Relaxed structures: Zn2TiO4

In Zn2TiO4, one Ti atom in 4 was replaced by Sc, Hf or Ta. All runs used one cell of 28 atoms, in which the atoms and the lattice relaxed.

Sc substituting for Ti in Zn2TiO4 (P4322), 1 in 4, spin-polarized, relaxed in r2SCAN:
28
Lattice="5.9926 0 -0.0203 0 6.0035 0 -0.0281 0 8.4775" pbc="T T T"
O 1.479 0.084 0.045
Zn 0 1.454 0
Sc 2.996 1.479 -0.01
O 1.485 2.946 0.181
Zn 4.51 4.49 1.046
O 2.836 1.589 2.073
Ti 1.407 2.966 2.141
Zn 1.458 5.985 2.093
O 0.103 1.596 2.16
O 0.128 4.432 2.196
O 2.909 4.404 2.256
Zn 4.442 1.519 3.199
O 1.568 3.121 4.104
Zn -0.014 4.554 4.239
Ti 2.982 4.574 4.229
O 1.576 5.863 4.211
O 4.388 5.863 4.246
O 4.397 3.121 4.354
Zn 1.522 1.519 5.258
O 3.056 4.404 6.202
O 5.862 1.596 6.297
Ti 4.558 2.966 6.316
O 5.837 4.432 6.261
O 3.129 1.589 6.384
Zn 4.506 5.985 6.364
Zn 1.454 4.49 7.411
O 4.48 2.946 8.276
O 4.486 0.084 8.412

Sc substituting for Ti in Zn2TiO4 (P4322), 1 in 4, spin-polarized, relaxed in PBEsol:
28
Lattice="5.9789 0 -0.0224 0 5.9879 0 -0.0311 0 8.4643" pbc="T T T"
O 1.481 0.086 0.043
Zn 0 1.448 0
Sc 2.989 1.468 -0.011
O 1.489 2.946 0.182
Zn 4.498 4.483 1.04
O 2.833 1.586 2.069
Ti 1.41 2.962 2.128
Zn 1.458 5.972 2.091
O 0.101 1.594 2.16
O 0.127 4.423 2.189
O 2.905 4.387 2.25
Zn 4.434 1.511 3.195
O 1.568 3.109 4.096
Zn -0.016 4.537 4.232
Ti 2.974 4.55 4.221
O 1.573 5.847 4.203
O 4.375 5.847 4.239
O 4.38 3.109 4.346
Zn 1.514 1.511 5.247
O 3.043 4.387 6.192
O 5.846 1.594 6.282
Ti 4.538 2.962 6.314
O 5.82 4.423 6.252
O 3.115 1.586 6.373
Zn 4.49 5.972 6.351
Zn 1.45 4.483 7.402
O 4.459 2.946 8.259
O 4.467 0.086 8.399

Hf substituting for Ti in Zn2TiO4 (P4322), 1 in 4, relaxed in r2SCAN:
28
Lattice="6.0453 0 -0.0208 0 6.0434 0 -0.0289 0 8.4388" pbc="T T T"
O 1.521 0.083 0.016
Zn 0 1.456 0
Hf 3.023 1.464 -0.01
O 1.54 2.959 0.17
Zn 4.519 4.502 1.056
O 0.121 1.608 2.136
O 2.882 1.603 2.052
Zn 1.43 6.029 2.108
Ti 1.392 3.023 2.164
O 0.124 4.441 2.157
O 2.917 4.431 2.252
Zn 4.495 1.534 3.182
O 1.583 3.137 4.085
Zn -0.014 4.608 4.219
Ti 3.008 4.626 4.209
O 1.59 5.897 4.208
O 4.426 5.897 4.21
O 4.433 3.137 4.333
Zn 1.521 1.534 5.236
O 3.1 4.431 6.166
O 5.895 1.608 6.282
Ti 4.624 3.023 6.254
O 5.892 4.441 6.261
Zn 4.586 6.029 6.31
O 3.135 1.603 6.366
Zn 1.497 4.502 7.362
O 4.476 2.959 8.248
O 4.495 0.083 8.402

Hf substituting for Ti in Zn2TiO4 (P4322), 1 in 4, relaxed in PBEsol:
28
Lattice="6.0341 0 -0.0202 0 6.0347 0 -0.0282 0 8.416" pbc="T T T"
O 1.518 0.081 0.016
Zn 0 1.458 0
Hf 3.017 1.465 -0.01
O 1.541 2.961 0.17
Zn 4.512 4.496 1.055
O 2.879 1.606 2.05
O 0.122 1.606 2.131
Zn 1.433 6.02 2.103
Ti 1.394 3.02 2.16
O 0.124 4.436 2.15
O 2.916 4.417 2.245
Zn 4.491 1.53 3.173
O 1.587 3.13 4.077
Zn -0.014 4.6 4.208
Ti 3.003 4.613 4.198
O 1.589 5.89 4.197
O 4.417 5.89 4.199
O 4.419 3.13 4.319
Zn 1.515 1.53 5.222
Ti 4.612 3.02 6.236
O 3.09 4.417 6.151
O 5.882 4.436 6.245
O 3.127 1.606 6.346
O 5.884 1.606 6.265
Zn 4.573 6.02 6.293
Zn 1.494 4.496 7.341
O 4.465 2.961 8.225
O 4.488 0.081 8.38

Ta substituting for Ti in Zn2TiO4 (P4322), 1 in 4, spin-polarized, relaxed in r2SCAN:
28
Lattice="6.0432 0 -0.0298 0 6.0231 0 -0.0415 0 8.4478" pbc="T T T"
O 4.447 0.125 -0.021
Zn 0 1.489 0
Ta 3.022 1.472 -0.015
O 1.607 2.918 0.117
Zn 4.504 4.489 1.06
O 2.947 1.595 1.967
O 0.152 1.592 2.061
O 0.126 4.436 2.12
Zn 1.431 0.017 2.158
Ti 1.434 3.078 2.185
O 2.919 4.422 2.206
Zn 4.565 1.488 3.145
O 1.572 3.065 4.104
Zn -0.021 4.577 4.224
Ti 3.001 4.564 4.209
O 1.56 5.874 4.205
O 4.441 5.874 4.213
O 4.43 3.065 4.314
Zn 1.437 1.488 5.273
Ti 4.567 3.078 6.233
O 3.083 4.422 6.212
Zn 4.571 0.017 6.26
O 5.876 4.436 6.298
O 5.85 1.592 6.357
O 3.054 1.595 6.451
Zn 1.498 4.489 7.358
O 4.394 2.918 8.301
O 1.555 0.125 8.439

Ta substituting for Ti in Zn2TiO4 (P4322), 1 in 4, spin-polarized, relaxed in PBEsol:
28
Lattice="6.0359 0 -0.0263 0 6.0135 0 -0.0367 0 8.4193" pbc="T T T"
O 1.593 0.124 -0.007
O 4.443 0.124 -0.019
Zn 0 1.493 0
Ta 3.018 1.476 -0.013
O 1.61 2.926 0.118
Zn 4.506 4.488 1.062
O 2.95 1.599 1.969
O 0.157 1.591 2.057
O 0.13 4.428 2.114
Zn 1.431 0.015 2.15
Ti 1.444 3.07 2.176
O 2.925 4.411 2.208
Zn 4.564 1.483 3.137
O 1.583 3.058 4.094
Zn -0.018 4.553 4.21
Ti 3 4.553 4.197
O 1.565 5.856 4.196
O 4.434 5.856 4.197
O 4.416 3.058 4.299
Zn 1.435 1.483 5.256
Zn 4.568 0.015 6.243
Ti 4.556 3.07 6.217
O 3.074 4.411 6.185
O 5.842 1.591 6.336
O 5.87 4.428 6.279
O 3.05 1.599 6.424
Zn 1.493 4.488 7.331
O 4.389 2.926 8.275
